Relaxed structures: InSbSe3

Films of InSbSe3 with (100) faces were cut to different thicknesses. Each has the bulk's composition, and bare surfaces. Indices refer to the conventional cell of the ordered crystal (Pnma). The in-plane lattice was held at the bulk's, and all atoms relaxed.

InSbSe3 (Pnma), relaxed in PBEsol:
{"group": "Pnma", "cell": {"a": 9.74, "b": 4.011, "c": 13.554}, "sites": [["In", "4c", 0.1509, 0.25, 0.9549], ["Sb", "4c", 0.0248, 0.25, 0.357], ["Se", "4c", 0.0016, 0.25, 0.1211], ["Se", "4c", 0.1596, 0.25, 0.528], ["Se", "4c", 0.191, 0.75, 0.2915]]}

The (100) surface of InSbSe3 (Pnma), 5.0 Å film, relaxed in PBEsol:
10
Lattice="4.0114 0 0 0 13.5532 0 0 0 16.8685" pbc="T T F"
Se 1.003 13.534 6.702
Se 3.009 6.991 6.849
Sb 1.003 5.215 7.812
In 3.009 12.159 7.919
Se 1.003 10.168 7.956
In 1.003 1.394 8.95
Se 3.009 3.385 8.913
Sb 3.009 8.339 9.056
Se 1.003 6.562 10.02
Se 3.009 0.019 10.166

The (100) surface of InSbSe3 (Pnma), 10.1 Å film, relaxed in PBEsol:
20
Lattice="4.0114 0 0 0 13.5532 0 0 0 21.8959" pbc="T T F"
Se 1.003 8.538 5.063
Se 3.009 5.463 6.207
Se 1.003 2.195 6.692
Sb 3.009 8.057 6.704
Sb 1.003 4.745 8.02
In 3.009 1.692 8.253
Se 1.003 7.349 9.167
Se 3.009 12.905 9.303
Se 3.009 3.702 10.025
In 3.009 6.345 10.723
In 1.003 13.121 11.173
Se 1.003 10.479 11.871
Se 1.003 6.128 12.593
Se 3.009 0.572 12.729
In 1.003 8.468 13.642
Sb 3.009 11.522 13.876
Sb 1.003 1.28 15.192
Se 3.009 8.972 15.204
Se 1.003 12.239 15.689
Se 3.009 1.761 16.833
